Relaxed structures: WN

Superlattices of WN and MoN were built with (0001) interfaces. Each has n planes of W and then n of Mo, and n was varied. Each stands free: its atoms and lattice relaxed, so the two kinds of layer share one in-plane lattice. The two pure crystals are given unstrained, in the same structure.

MoWN2 (P-6m2), 1 + 1 superlattice, relaxed in r2SCAN (VASP):
{"group": "P-6m2", "cell": {"a": 2.864, "c": 5.749}, "sites": [["Mo", "1a", 0, 0, 0], ["N", "2h", "1/3", "2/3", 0.2591], ["W", "1b", 0, 0, 0.5]]}

MoWN2 (P-6m2), 1 + 1 superlattice, relaxed in PBEsol (Quantum ESPRESSO):
{"group": "P-6m2", "cell": {"a": 2.846, "c": 5.7}, "sites": [["Mo", "1a", 0, 0, 0], ["N", "2h", "1/3", "2/3", 0.2567], ["W", "1b", 0, 0, 0.5]]}

MoWN2 (P-6m2), 1 + 1 superlattice, relaxed in LDA (GPAW):
{"group": "P-6m2", "cell": {"a": 2.826, "c": 5.654}, "sites": [["Mo", "1a", 0, 0, 0], ["N", "2h", "1/3", "2/3", 0.2579], ["W", "1b", 0, 0, 0.5]]}

MoWN2 (P-6m2), 2 + 2 superlattice, relaxed in r2SCAN (VASP):
{"group": "P-6m2", "cell": {"a": 2.865, "c": 11.487}, "sites": [["Mo", "2g", 0, 0, 0.1232], ["N", "1c", "1/3", "2/3", 0], ["N", "1d", "1/3", "2/3", 0.5], ["N", "2h", "1/3", "2/3", 0.2552], ["W", "2g", 0, 0, 0.3744]]}

MoWN2 (P-6m2), 2 + 2 superlattice, relaxed in PBEsol (Quantum ESPRESSO):
{"group": "P-6m2", "cell": {"a": 2.847, "c": 11.393}, "sites": [["Mo", "2g", 0, 0, 0.1233], ["N", "1c", "1/3", "2/3", 0], ["N", "1d", "1/3", "2/3", 0.5], ["N", "2h", "1/3", "2/3", 0.2532], ["W", "2g", 0, 0, 0.374]]}

MoWN2 (P-6m2), 3 + 3 superlattice, relaxed in r2SCAN (VASP):
{"group": "P-6m2", "cell": {"a": 2.861, "c": 17.254}, "sites": [["Mo", "1a", 0, 0, 0], ["Mo", "2g", 0, 0, 0.165], ["N", "2h", "1/3", "2/3", 0.0825], ["N", "2h", "1/3", "2/3", 0.2518], ["N", "2h", "1/3", "2/3", 0.4157], ["W", "1b", 0, 0, 0.5], ["W", "2g", 0, 0, 0.3321]]}

MoWN2 (P-6m2), 3 + 3 superlattice, relaxed in PBEsol (Quantum ESPRESSO):
{"group": "P-6m2", "cell": {"a": 2.842, "c": 17.122}, "sites": [["Mo", "1a", 0, 0, 0], ["Mo", "2g", 0, 0, 0.1649], ["N", "2h", "1/3", "2/3", 0.0824], ["N", "2h", "1/3", "2/3", 0.2506], ["N", "2h", "1/3", "2/3", 0.4155], ["W", "1b", 0, 0, 0.5], ["W", "2g", 0, 0, 0.3318]]}

MoWN2 (P-6m2), 4 + 4 superlattice, relaxed in r2SCAN (VASP):
{"group": "P-6m2", "cell": {"a": 2.863, "c": 22.97}, "sites": [["Mo", "2g", 0, 0, 0.062], ["Mo", "2g", 0, 0, 0.1857], ["N", "1c", "1/3", "2/3", 0], ["N", "1d", "1/3", "2/3", 0.5], ["N", "2h", "1/3", "2/3", 0.1238], ["N", "2h", "1/3", "2/3", 0.2509], ["N", "2h", "1/3", "2/3", 0.3737], ["W", "2g", 0, 0, 0.3111], ["W", "2g", 0, 0, 0.4371]]}

MoWN2 (P-6m2), 4 + 4 superlattice, relaxed in PBEsol (Quantum ESPRESSO):
{"group": "P-6m2", "cell": {"a": 2.844, "c": 22.807}, "sites": [["Mo", "2g", 0, 0, 0.0619], ["Mo", "2g", 0, 0, 0.1855], ["N", "1c", "1/3", "2/3", 0], ["N", "1d", "1/3", "2/3", 0.5], ["N", "2h", "1/3", "2/3", 0.1236], ["N", "2h", "1/3", "2/3", 0.2499], ["N", "2h", "1/3", "2/3", 0.3735], ["W", "2g", 0, 0, 0.3107], ["W", "2g", 0, 0, 0.437]]}

MoN (P-6m2), relaxed in r2SCAN (VASP):
{"group": "P-6m2", "cell": {"a": 2.865, "c": 2.845}, "sites": [["Mo", "1e", "2/3", "1/3", 0], ["N", "1b", 0, 0, 0.5]]}

MoN (P-6m2), relaxed in LDA (GPAW):
{"group": "P-6m2", "cell": {"a": 2.824, "c": 2.801}, "sites": [["Mo", "1e", "2/3", "1/3", 0], ["N", "1b", 0, 0, 0.5]]}
